Relaxed structures: Ti3SiSe8

In Ti3SiSe8, every Ti atom was replaced by Ge, Sn or Hf. Each began in the structure of Ti3SiSe8, and the atoms and the lattice relaxed within its symmetry.

Sn3SiSe8 (C2/m), unstable to distortion according to a learned potential, relaxed in PBEsol (GPAW):
{"group": "C2/m", "cell": {"a": 12.141, "b": 7.698, "c": 6.273, "beta": 91.24}, "sites": [["Se", "4i", 0.1125, 0.5, 0.8843], ["Se", "4i", 0.1127, 0, 0.8465], ["Se", "8j", 0.1248, 0.2282, 0.3761], ["Si", "2c", 0, 0, 0.5], ["Sn", "2d", 0, 0.5, 0.5], ["Sn", "4e", 0.25, 0.25, 0]]}
